Computed properties of Ta11TiSn2Pb2 (C2)

This crystal was built from Ti3Sn (Pm-3n) by making a 2 + 2 superlattice of Sn and Pb (111) planes, then replacing 91.7% of the Ti by Ta in an ordered pattern.

Our DFT code relaxed the cell in r2SCAN, with our DFT code's soft PAW datasets, plane waves to 500 eV, Gaussian smearing of 0.1 eV. That geometry also served for the hybrid HSE06 (our DFT code). A copy was also relaxed with the machine-learned potential SevenNet-0.

Computing times, on virtual CPUs of a shared AMD EPYC server
Method | k-points | One run
r2SCAN (our DFT code) | 6×6×6 | 3.5 min on 2 CPUs
r2SCAN (VASP) | 6×6×6 | not given
HSE06 (our DFT code) | 6×6×6 | 2.5 min on 16 CPUs
SevenNet-0 | n/a | under 1 s on 1 CPU
One run is the wall time to compute the 16-atom cell from scratch, at fixed geometry with those k-points, plus any analysis of its bands, orbitals and charges, which differs between methods.

HSE06 tends to make a metal's bands too wide and its moments too large, so a GGA is often nearer to measurement. The density of states is a broadened average over interpolated bands, and can be 20% or more from the value at the Fermi level itself.

The crystal is monoclinic (C2). Its primitive cell in POSCAR format:
Ta11TiSn2Pb2
1.0
0.0043 -4.3846 -6.1432
3.7368 -2.1629 6.1192
-7.4891 -0.0035 0.0082
Ta Ti Pb Sn
11 1 2 2
Direct
0.6201 0.003 0.8704
0.124 0.9917 0.3728
0.8601 0.9877 0.6094
0.3819 0.013 0.1321
0.6299 0.7503 0.1329
0.126 0.7488 0.6178
0.8681 0.2502 0.3811
0.3899 0.2494 0.8776
0.3847 0.5069 0.3743
0.8653 0.4896 0.8722
0.625 0.4944 0.6194
0.125 0.5141 0.1391
0.0006 0.0071 0.9994
0.2494 0.4988 0.7565
0.4948 0.9957 0.494
0.7552 0.4992 0.2509

At 0 K, SevenNet-0 finds no imaginary vibration at the zone centre. In r2SCAN it is unstable against its elements.

Formation energy (eV/atom): r2SCAN gives 0.040, SevenNet-0 gives 0.051
Volume per atom (Å³): r2SCAN gives 18.79, SevenNet-0 gives 19.11
Bulk modulus (GPa): SevenNet-0 gives 174
Density of states within 0.4 eV of E_F (states/eV per atom): r2SCAN gives 0.94, HSE06 gives 0.75

It has no band gap in r2SCAN, and the states at the Fermi level are mainly Ta d. It has none in HSE06 either.